Relaxed structures: LaRuIrAs2

In LaRuIrAs2, a fraction x of the As atoms was replaced by P. Every composition used one cell of 10 atoms with 4 of these sites, and the atoms and the lattice relaxed.

LaRuIrAs2 (I-4m2), relaxed in r2SCAN (our DFT code):
{"group": "I-4m2", "cell": {"a": 4.098, "c": 11.601}, "sites": [["As", "4e", 0, 0, 0.3635], ["Ir", "2c", 0, 0.5, 0.25], ["La", "2a", 0, 0, 0], ["Ru", "2d", 0, 0.5, 0.75]]}

LaRuIrAs2 (I-4m2), relaxed in PBEsol (VASP):
{"group": "I-4m2", "cell": {"a": 4.083, "c": 11.31}, "sites": [["As", "4e", 0, 0, 0.3672], ["Ir", "2c", 0, 0.5, 0.25], ["La", "2a", 0, 0, 0], ["Ru", "2d", 0, 0.5, 0.75]]}

LaRuIrAs2 (I-4m2), relaxed in rVV10+SOC (our DFT code):
{"group": "I-4m2", "cell": {"a": 4.164, "c": 11.639}, "sites": [["As", "4e", 0, 0, 0.3661], ["Ir", "2c", 0, 0.5, 0.25], ["La", "2a", 0, 0, 0], ["Ru", "2d", 0, 0.5, 0.75]]}

LaRuIrAs2 (I-4m2), relaxed in r2SCAN+SOC (our DFT code):
{"group": "I-4m2", "cell": {"a": 4.098, "c": 11.588}, "sites": [["As", "4e", 0, 0, 0.3637], ["Ir", "2c", 0, 0.5, 0.25], ["La", "2a", 0, 0, 0], ["Ru", "2d", 0, 0.5, 0.75]]}

LaRuIrAs2 (I-4m2), relaxed in HISS (our DFT code):
{"group": "I-4m2", "cell": {"a": 4.079, "c": 11.393}, "sites": [["As", "4e", 0, 0, 0.3631], ["Ir", "2c", 0, 0.5, 0.25], ["La", "2a", 0, 0, 0], ["Ru", "2d", 0, 0.5, 0.75]]}

LaRuIrAs2 (I-4m2), relaxed in HSE06 (our DFT code):
{"group": "I-4m2", "cell": {"a": 4.087, "c": 11.436}, "sites": [["As", "4e", 0, 0, 0.364], ["Ir", "2c", 0, 0.5, 0.25], ["La", "2a", 0, 0, 0], ["Ru", "2d", 0, 0.5, 0.75]]}

La2Ru2Ir2As3P (C2), unstable to distortion according to a learned potential, relaxed in PBEsol (VASP):
{"group": "C2", "cell": {"a": 5.729, "b": 11.263, "c": 5.731, "beta": 90.1}, "sites": [["As", "2a", 0, 0.6295, 0], ["As", "2b", 0, 0.1341, 0.5], ["As", "2b", 0, 0.8711, 0.5], ["Ir", "4c", 0.2489, 0.254, 0.7534], ["La", "2a", 0, 0.9988, 0], ["La", "2b", 0, 0.4966, 0.5], ["P", "2a", 0, 0.3553, 0], ["Ru", "4c", 0.2489, 0.2533, 0.2472]]}

La2Ru2Ir2As3P (C2), unstable to distortion according to a learned potential, relaxed in rVV10+SOC (our DFT code):
{"group": "C2", "cell": {"a": 5.838, "b": 11.595, "c": 5.84, "beta": 90.1}, "sites": [["As", "2a", 0, 0.6304, 0], ["As", "2b", 0, 0.1354, 0.5], ["As", "2b", 0, 0.8702, 0.5], ["Ir", "4c", 0.2486, 0.2545, 0.7538], ["La", "2a", 0, 0.9984, 0], ["La", "2b", 0, 0.496, 0.5], ["P", "2a", 0, 0.3537, 0], ["Ru", "4c", 0.2489, 0.2534, 0.247]]}

La2Ru2Ir2As3P (C2), unstable to distortion according to a learned potential, relaxed in r2SCAN+SOC (our DFT code):
{"group": "C2", "cell": {"a": 5.749, "b": 11.551, "c": 5.75, "beta": 90.1}, "sites": [["As", "2a", 0, 0.6336, 0], ["As", "2b", 0, 0.1375, 0.5], ["As", "2b", 0, 0.8676, 0.5], ["Ir", "4c", 0.2485, 0.254, 0.7533], ["La", "2a", 0, 0.9984, 0], ["La", "2b", 0, 0.4965, 0.5], ["P", "2a", 0, 0.3519, 0], ["Ru", "4c", 0.2488, 0.2532, 0.2474]]}

La2Ru2Ir2As3P (C2), unstable to distortion according to a learned potential, relaxed in HISS (our DFT code):
{"group": "C2", "cell": {"a": 5.72, "b": 11.37, "c": 5.721, "beta": 90.05}, "sites": [["As", "2a", 0, 0.6343, 0], ["As", "2b", 0, 0.1378, 0.5], ["As", "2b", 0, 0.8669, 0.5], ["Ir", "4c", 0.2482, 0.2537, 0.7531], ["La", "2a", 0, 0.9989, 0], ["La", "2b", 0, 0.4975, 0.5], ["P", "2a", 0, 0.3508, 0], ["Ru", "4c", 0.2485, 0.2533, 0.2475]]}

La2Ru2Ir2As3P (C2), unstable to distortion according to a learned potential, relaxed in HSE06 (our DFT code):
{"group": "C2", "cell": {"a": 5.733, "b": 11.403, "c": 5.734, "beta": 90.07}, "sites": [["As", "2a", 0, 0.6333, 0], ["As", "2b", 0, 0.1369, 0.5], ["As", "2b", 0, 0.8679, 0.5], ["Ir", "4c", 0.2484, 0.2538, 0.7531], ["La", "2a", 0, 0.9988, 0], ["La", "2b", 0, 0.4972, 0.5], ["P", "2a", 0, 0.3519, 0], ["Ru", "4c", 0.2486, 0.2532, 0.2475]]}

LaRuIrAsP (C2221), unstable to distortion according to a learned potential, relaxed in PBEsol (VASP):
{"group": "C222_1", "cell": {"a": 5.693, "b": 11.183, "c": 5.687}, "sites": [["As", "4b", 0, 0.3753, 0.25], ["Ir", "4a", 0.2478, 0, 0], ["La", "4b", 0, 0.2479, 0.75], ["P", "4b", 0, 0.104, 0.25], ["Ru", "4a", 0.2482, 0, 0.5]]}

LaRuIrAsP (C2221), unstable to distortion according to a learned potential, relaxed in rVV10+SOC (our DFT code):
{"group": "C222_1", "cell": {"a": 5.798, "b": 11.517, "c": 5.791}, "sites": [["As", "4b", 0, 0.3761, 0.25], ["Ir", "4a", 0.2473, 0, 0], ["La", "4b", 0, 0.2478, 0.75], ["P", "4b", 0, 0.1021, 0.25], ["Ru", "4a", 0.2483, 0, 0.5]]}

LaRuIrAsP (C2221), unstable to distortion according to a learned potential, relaxed in r2SCAN+SOC (our DFT code):
{"group": "C222_1", "cell": {"a": 5.713, "b": 11.484, "c": 5.705}, "sites": [["As", "4b", 0, 0.3794, 0.25], ["Ir", "4a", 0.2472, 0, 0], ["La", "4b", 0, 0.248, 0.75], ["P", "4b", 0, 0.1006, 0.25], ["Ru", "4a", 0.2481, 0, 0.5]]}

LaRuIrAsP (C2221), unstable to distortion according to a learned potential, relaxed in HISS (our DFT code):
{"group": "C222_1", "cell": {"a": 5.681, "b": 11.318, "c": 5.673}, "sites": [["As", "4b", 0, 0.3803, 0.25], ["Ir", "4a", 0.2467, 0, 0], ["La", "4b", 0, 0.2485, 0.75], ["P", "4b", 0, 0.1002, 0.25], ["Ru", "4a", 0.2475, 0, 0.5]]}

LaRuIrAsP (C2221), unstable to distortion according to a learned potential, relaxed in HSE06 (our DFT code):
{"group": "C222_1", "cell": {"a": 5.695, "b": 11.341, "c": 5.687}, "sites": [["As", "4b", 0, 0.3792, 0.25], ["Ir", "4a", 0.247, 0, 0], ["La", "4b", 0, 0.2483, 0.75], ["P", "4b", 0, 0.1012, 0.25], ["Ru", "4a", 0.2476, 0, 0.5]]}

La2Ru2Ir2AsP3 (C2), relaxed in PBEsol (VASP):
{"group": "C2", "cell": {"a": 5.641, "b": 11.179, "c": 5.641, "beta": 90.07}, "sites": [["As", "2a", 0, 0.6259, 0], ["Ir", "4c", 0.249, 0.2541, 0.7479], ["La", "2a", 0, 0.9987, 0], ["La", "2b", 0, 0.4966, 0.5], ["P", "2a", 0, 0.3588, 0], ["P", "2b", 0, 0.1441, 0.5], ["P", "2b", 0, 0.8617, 0.5], ["Ru", "4c", 0.2494, 0.253, 0.2511]]}

La2Ru2Ir2AsP3 (C2), relaxed in rVV10+SOC (our DFT code):
{"group": "C2", "cell": {"a": 5.739, "b": 11.508, "c": 5.74, "beta": 90.07}, "sites": [["As", "2a", 0, 0.6266, 0], ["Ir", "4c", 0.2488, 0.2545, 0.7476], ["La", "2a", 0, 0.9984, 0], ["La", "2b", 0, 0.496, 0.5], ["P", "2a", 0, 0.3571, 0], ["P", "2b", 0, 0.1459, 0.5], ["P", "2b", 0, 0.8606, 0.5], ["Ru", "4c", 0.2496, 0.2532, 0.251]]}

La2Ru2Ir2AsP3 (C2), relaxed in r2SCAN+SOC (our DFT code):
{"group": "C2", "cell": {"a": 5.659, "b": 11.47, "c": 5.659, "beta": 90.07}, "sites": [["As", "2a", 0, 0.6297, 0], ["Ir", "4c", 0.2488, 0.2541, 0.7478], ["La", "2a", 0, 0.9984, 0], ["La", "2b", 0, 0.4964, 0.5], ["P", "2a", 0, 0.3554, 0], ["P", "2b", 0, 0.1476, 0.5], ["P", "2b", 0, 0.8582, 0.5], ["Ru", "4c", 0.2494, 0.253, 0.251]]}

La2Ru2Ir2AsP3 (C2), relaxed in HISS (our DFT code):
{"group": "C2", "cell": {"a": 5.627, "b": 11.311, "c": 5.627, "beta": 90.05}, "sites": [["As", "2a", 0, 0.6306, 0], ["Ir", "4c", 0.2486, 0.2537, 0.7479], ["La", "2a", 0, 0.9987, 0], ["La", "2b", 0, 0.4972, 0.5], ["P", "2a", 0, 0.3547, 0], ["P", "2b", 0, 0.1479, 0.5], ["P", "2b", 0, 0.8573, 0.5], ["Ru", "4c", 0.249, 0.2531, 0.2511]]}

La2Ru2Ir2AsP3 (C2), relaxed in HSE06 (our DFT code):
{"group": "C2", "cell": {"a": 5.641, "b": 11.331, "c": 5.641, "beta": 90.06}, "sites": [["As", "2a", 0, 0.6295, 0], ["Ir", "4c", 0.2487, 0.2538, 0.7479], ["La", "2a", 0, 0.9986, 0], ["La", "2b", 0, 0.4969, 0.5], ["P", "2a", 0, 0.3558, 0], ["P", "2b", 0, 0.147, 0.5], ["P", "2b", 0, 0.8584, 0.5], ["Ru", "4c", 0.2491, 0.253, 0.2511]]}

LaRuIrP2 (I-4m2), relaxed in r2SCAN (our DFT code):
{"group": "I-4m2", "cell": {"a": 3.971, "c": 11.435}, "sites": [["Ir", "2c", 0, 0.5, 0.25], ["La", "2a", 0, 0, 0], ["P", "4e", 0, 0, 0.3574], ["Ru", "2d", 0, 0.5, 0.75]]}

LaRuIrP2 (I-4m2), relaxed in rVV10+SOC (our DFT code):
{"group": "I-4m2", "cell": {"a": 4.024, "c": 11.456}, "sites": [["Ir", "2c", 0, 0.5, 0.25], ["La", "2a", 0, 0, 0], ["P", "4e", 0, 0, 0.3597], ["Ru", "2d", 0, 0.5, 0.75]]}

LaRuIrP2 (I-4m2), relaxed in r2SCAN+SOC (our DFT code):
{"group": "I-4m2", "cell": {"a": 3.971, "c": 11.422}, "sites": [["Ir", "2c", 0, 0.5, 0.25], ["La", "2a", 0, 0, 0], ["P", "4e", 0, 0, 0.3575], ["Ru", "2d", 0, 0.5, 0.75]]}

LaRuIrP2 (I-4m2), relaxed in HISS (our DFT code):
{"group": "I-4m2", "cell": {"a": 3.947, "c": 11.271}, "sites": [["Ir", "2c", 0, 0.5, 0.25], ["La", "2a", 0, 0, 0], ["P", "4e", 0, 0, 0.3569], ["Ru", "2d", 0, 0.5, 0.75]]}

LaRuIrP2 (I-4m2), relaxed in HSE06 (our DFT code):
{"group": "I-4m2", "cell": {"a": 3.957, "c": 11.286}, "sites": [["Ir", "2c", 0, 0.5, 0.25], ["La", "2a", 0, 0, 0], ["P", "4e", 0, 0, 0.358], ["Ru", "2d", 0, 0.5, 0.75]]}
